Relaxed structures: Ga3AlB2N6

In Ga3AlB2N6, every Ga atom was replaced by Sc or In. Each began in the structure of Ga3AlB2N6, and the atoms and the lattice relaxed within its symmetry.

In3AlB2N6 (Amm2), held on the lattice of Ga3AlB2N6, relaxed in rev-vdW-DF2 (VASP):
{"group": "Amm2", "cell": {"a": 6.619, "b": 2.901, "c": 15.76}, "sites": [["Al", "2b", 0.5, 0, 0.3344], ["B", "2a", 0, 0, 0.3443], ["B", "2b", 0.5, 0, 0.9805], ["In", "2a", 0, 0, 0.0026], ["In", "2a", 0, 0, 0.6951], ["In", "2b", 0.5, 0, 0.6434], ["N", "2a", 0, 0, 0.1189], ["N", "2a", 0, 0, 0.4281], ["N", "2a", 0, 0, 0.8138], ["N", "2b", 0.5, 0, 0.2266], ["N", "2b", 0.5, 0, 0.519], ["N", "2b", 0.5, 0, 0.8932]]}
